Cubic Sr4Ag from first principles

The starting structure is a calculated one from the Alexandria database (agm006184302).

Structure relaxed by r2SCAN in our DFT code. Relaxed separately: the hybrid HSE06 (our DFT code).

Computing times, on virtual CPUs of a shared AMD EPYC server
Method | k-points | One run
r2SCAN (our DFT code) | 6×6×6 | 26 s on 1 CPU
MS2 (GPAW) | 6×6×6 | not given
HSE06 (our DFT code) | 5×5×5 | 28 s on 4 CPUs
One run is the wall time to compute the 5-atom cell from scratch, at fixed geometry with those k-points, plus any analysis of its bands, orbitals and charges, which differs between methods.

The plasma energy is the unscreened one, from the bands' slopes on the Fermi surface, which was sampled on a fine grid of its own, and not on the k-mesh. It is not the plasmon's energy, which is shifted by transitions between bands. Among metals that have been measured, Drude fits to optical data mostly come within 10% of such values for simple and noble metals. They are up to about 40% lower for transition metals and their compounds, and lower still for strongly correlated ones. The resistivity is only the part that phonons cause in a perfect, ordered crystal, by the Boltzmann equation with harmonic phonons and no thermal expansion. In tests, half of 74 compounds measured 1.1 to 2 times r2SCAN's value, or 1.2 to 2.1 times PBEsol's, in part from their defects. A quarter measured more, carbides often several times as much, and a few about a third less than was computed. HSE06 tends to make a metal's bands too wide and its moments too large, so a GGA is often nearer to measurement.

Formation energy (eV/atom): r2SCAN gives −0.088, HSE06 gives −0.069
Volume per atom (Å³): r2SCAN gives 49.71, HSE06 gives 51.00
Resistivity from phonons at 300 K (mean over directions), in μΩ cm: r2SCAN gives 20.7
Drude plasma energy (mean over directions), in eV: r2SCAN gives 3.07

It has no band gap in r2SCAN, and the states at the Fermi level are mainly Sr d and Sr p. It has none in HSE06 either. Local-orbital WC in the program SIESTA disagrees on the volume per atom, giving 43.60 Å³. LDA in the program VASP disagrees on the volume per atom, giving 44.47 Å³.

At 0 K, r2SCAN finds no imaginary vibration in a supercell of 40 atoms.

The crystal is cubic (Pm-3m). Its primitive cell in extended XYZ format, in Å:
5
Lattice="6.2872 0 0 0 6.2872 0 0 0 6.2872" pbc="T T T"
Sr 0 0 0
Sr 0 3.144 3.144
Sr 3.144 0 3.144
Sr 3.144 3.144 0
Ag 3.144 3.144 3.144